Relaxed structures: Y3C

Films of Y3C with (010) faces were cut to different thicknesses. Each has the bulk's composition, and bare surfaces. The in-plane lattice was held at the bulk's, and all atoms relaxed.

The (010) surface of Y3C (Immm), 5.0 Å film, relaxed in r2SCAN:
8
Lattice="11.42 0 0 0 3.614 0 0 0 15.4813" pbc="T T F"
Y 5.71 1.807 6.49
Y 1.655 1.807 6.592
Y 9.765 1.807 6.592
C 0 0 6.741
C 5.71 1.807 8.74
Y 4.055 0 8.889
Y 7.365 0 8.889
Y 0 0 8.991

The (010) surface of Y3C (Immm), 5.0 Å film, relaxed in PBEsol:
8
Lattice="11.2003 0 0 0 3.5473 0 0 0 15.4813" pbc="T T F"
Y 5.6 1.774 6.523
Y 1.645 1.774 6.583
Y 9.555 1.774 6.583
C 0 0 6.732
C 5.6 1.774 8.749
Y 3.955 0 8.898
Y 7.245 0 8.898
Y 0 0 8.958

The (010) surface of Y3C (Immm), 7.4 Å film, relaxed in r2SCAN:
12
Lattice="11.42 0 0 0 3.614 0 0 0 17.9626" pbc="T T F"
Y 1.638 1.807 6.444
Y 9.782 1.807 6.444
C 0 0 6.575
Y 5.71 1.807 6.654
Y 0 0 8.981
Y 3.971 0 8.981
Y 7.449 0 8.981
C 5.71 1.807 8.981
Y 5.71 1.807 11.308
C 0 0 11.388
Y 1.638 1.807 11.519
Y 9.782 1.807 11.519

The (010) surface of Y3C (Immm), 7.4 Å film, relaxed in PBEsol:
12
Lattice="11.2003 0 0 0 3.5473 0 0 0 17.9626" pbc="T T F"
Y 1.629 1.774 6.456
Y 9.572 1.774 6.456
C 0 0 6.604
Y 5.6 1.774 6.677
Y 0 0 8.981
Y 3.876 0 8.981
Y 7.325 0 8.981
C 5.6 1.774 8.981
Y 5.6 1.774 11.285
C 0 0 11.359
Y 1.629 1.774 11.507
Y 9.572 1.774 11.507

The (010) surface of Y3C (Immm), 9.9 Å film, relaxed in r2SCAN:
16
Lattice="11.42 0 0 0 3.614 0 0 0 20.4439" pbc="T T F"
Y 1.629 1.807 6.475
Y 9.791 1.807 6.475
C 0 0 6.634
Y 5.71 1.807 6.573
Y 3.992 0 8.899
Y 7.428 0 8.899
C 5.71 1.807 8.878
Y 0 0 9.038
Y 5.71 1.807 11.406
Y 1.718 1.807 11.545
Y 9.702 1.807 11.545
C 0 0 11.566
C 5.71 1.807 13.81
Y 0 0 13.871
Y 4.081 0 13.969
Y 7.339 0 13.969

The (010) surface of Y3C (Immm), 9.9 Å film, relaxed in PBEsol:
16
Lattice="11.2003 0 0 0 3.5473 0 0 0 20.4439" pbc="T T F"
Y 1.62 1.774 6.492
Y 9.58 1.774 6.492
Y 5.6 1.774 6.617
C 0 0 6.672
Y 3.894 0 8.909
Y 7.306 0 8.909
C 5.6 1.774 8.903
Y 0 0 9.047
Y 5.6 1.774 11.397
C 0 0 11.541
Y 1.706 1.774 11.535
Y 9.495 1.774 11.535
Y 0 0 13.827
C 5.6 1.774 13.771
Y 3.98 0 13.952
Y 7.22 0 13.952
